Relaxed structures: PtAu

Biaxial strain was applied to PtAu in the (110) plane. Positive strain is tensile. Indices refer to the conventional cell of the ordered crystal (P4/mmm). On the cubic axes of the simpler crystal in which Au and Pt aren't told apart, (110) is of the type {100}. The atoms and the rest of the lattice relaxed, so that the only stress is the imposed one.

PtAu (P4/mmm), -1% biaxial strain in the (110) plane, relaxed in PBEsol (VASP):
{"group": "Cmmm", "cell": {"a": 3.937, "b": 4.042, "c": 3.992}, "sites": [["Au", "2a", 0, 0, 0], ["Pt", "2c", 0, 0.5, 0.5]]}

PtAu (P4/mmm), -0.5% biaxial strain in the (110) plane, relaxed in PBEsol (VASP):
{"group": "Cmmm", "cell": {"a": 3.957, "b": 4.009, "c": 4.012}, "sites": [["Au", "2a", 0, 0, 0], ["Pt", "2c", 0, 0.5, 0.5]]}

PtAu (P4/mmm), +0.5% biaxial strain in the (110) plane, relaxed in PBEsol (VASP):
{"group": "Cmmm", "cell": {"a": 3.945, "b": 3.997, "c": 4.052}, "sites": [["Au", "2a", 0, 0, 0], ["Pt", "2c", 0, 0.5, 0.5]]}

PtAu (P4/mmm), +1% biaxial strain in the (110) plane, relaxed in PBEsol (VASP):
{"group": "Cmmm", "cell": {"a": 3.913, "b": 4.017, "c": 4.072}, "sites": [["Au", "2a", 0, 0, 0], ["Pt", "2c", 0, 0.5, 0.5]]}

PtAu (P4/mmm), +1% biaxial strain in the (110) plane, other dimensions held, relaxed in PBEsol (VASP):
{"group": "Cmmm", "cell": {"a": 3.977, "b": 4.017, "c": 4.072}, "sites": [["Au", "2a", 0, 0, 0], ["Pt", "2c", 0, 0.5, 0.5]]}
